Relaxed structures: Hf3ZrMn2

One point defect at a time was put into Hf3ZrMn2: Zr vacancy; Mn-on-Hf antisite (14-fold site); Hf interstitial. The perfect cell has 24 atoms. Its lattice was held, and the atoms relaxed.

A neutral Zr vacancy in Hf3ZrMn2 (P4/mmm), 24-atom cell, spin-polarized, relaxed in PBEsol:
{"group": "I4/mmm", "cell": {"a": 6.301, "c": 21.006}, "sites": [["Hf", "8f", 0.25, 0.25, 0.25], ["Hf", "16m", 0.2481, 0.2481, 0.3963], ["Mn", "4e", 0, 0, 0.1697], ["Mn", "4e", 0, 0, 0.3219], ["Mn", "8g", 0, 0.5, 0.1711], ["Zr", "2a", 0, 0, 0], ["Zr", "4c", 0, 0.5, 0]]}

A neutral Zr vacancy in Hf3ZrMn2 (P4/mmm), 24-atom cell, spin-polarized, relaxed in r2SCAN (doubtful):
{"group": "I4/mmm", "cell": {"a": 6.353, "c": 21.394}, "sites": [["Hf", "8f", 0.25, 0.25, 0.25], ["Hf", "16m", 0.2453, 0.2453, 0.0972], ["Mn", "4e", 0, 0, 0.1785], ["Mn", "4e", 0, 0, 0.3282], ["Mn", "8g", 0, 0.5, 0.1721], ["Zr", "2b", 0, 0, 0.5], ["Zr", "4c", 0, 0.5, 0]]}

A neutral Mn-on-Hf antisite (14-fold site) in Hf3ZrMn2 (P4/mmm), 24-atom cell, spin-polarized, relaxed in PBEsol (doubtful):
{"group": "I4/mmm", "cell": {"a": 6.301, "c": 21.006}, "sites": [["Hf", "2b", 0, 0, 0.5], ["Hf", "4c", 0, 0.5, 0], ["Hf", "4e", 0, 0, 0.1413], ["Hf", "4e", 0, 0, 0.3546], ["Hf", "8g", 0, 0.5, 0.1451], ["Mn", "2a", 0, 0, 0], ["Mn", "16m", 0.2462, 0.2462, 0.0729], ["Zr", "8f", 0.25, 0.25, 0.25]]}

A neutral Mn-on-Hf antisite (14-fold site) in Hf3ZrMn2 (P4/mmm), 24-atom cell, spin-polarized, relaxed in r2SCAN (doubtful):
{"group": "I4/mmm", "cell": {"a": 6.353, "c": 21.394}, "sites": [["Hf", "2b", 0, 0, 0.5], ["Hf", "4c", 0, 0.5, 0], ["Hf", "4e", 0, 0, 0.15], ["Hf", "4e", 0, 0, 0.3498], ["Hf", "8g", 0, 0.5, 0.1508], ["Mn", "2a", 0, 0, 0], ["Mn", "16m", 0.2446, 0.2446, 0.0719], ["Zr", "8f", 0.25, 0.25, 0.25]]}

A neutral Hf interstitial in Hf3ZrMn2 (P4/mmm), 24-atom cell, relaxed in PBEsol:
25
Lattice="0 6.301 0 -6.301 0 0 3.1505 -3.1505 10.5031" pbc="T T T"
Hf -3.152 3.141 0.014
Hf 0.002 3.141 0.014
Mn -1.575 1.714 1.498
Mn -1.575 4.731 1.539
Mn -4.726 1.673 1.568
Mn -4.726 4.771 1.559
Hf -2.981 0.247 2.834
Hf -0.17 0.247 2.834
Hf -3.157 3.289 3.077
Hf 0.007 3.289 3.077
Zr -4.726 -0.837 4.248
Zr -1.575 1.569 5.238
Zr -1.575 -1.567 5.263
Zr 1.575 1.554 5.35
Hf 1.575 4.178 6.192
Hf -3.123 -0.129 7.484
Hf -0.027 -0.129 7.484
Hf -3.024 2.882 7.611
Hf -0.127 2.882 7.611
Mn 1.575 -1.665 8.908
Mn 1.575 1.456 8.949
Mn -1.575 -1.625 8.968
Mn -1.575 1.443 9.005
Hf -3.151 3.139 10.483
Hf 0 3.139 10.483

A neutral Hf interstitial in Hf3ZrMn2 (P4/mmm), 24-atom cell, relaxed in r2SCAN:
25
Lattice="0 6.3534 0 -6.3534 0 0 3.1767 -3.1767 10.6969" pbc="T T T"
Hf -3.179 3.165 0.013
Hf 0.003 3.165 0.013
Mn -1.588 1.7 1.518
Mn -4.765 1.661 1.597
Mn -4.765 4.81 1.609
Mn -1.588 4.767 1.556
Hf -3.008 0.213 2.857
Hf -0.168 0.213 2.857
Hf -3.183 3.297 3.092
Hf 0.006 3.297 3.092
Zr -4.765 -0.821 4.343
Zr -1.588 1.579 5.35
Zr -1.588 -1.575 5.356
Zr 1.588 1.574 5.464
Hf 1.588 4.225 6.285
Hf -3.151 -0.111 7.66
Hf -0.026 -0.111 7.66
Hf -3.062 2.934 7.777
Hf -0.114 2.934 7.777
Mn 1.588 -1.68 9.048
Mn -1.588 -1.636 9.138
Mn 1.588 1.485 9.123
Mn -1.588 1.475 9.179
Hf -3.176 3.163 10.674
Hf -0.001 3.163 10.674
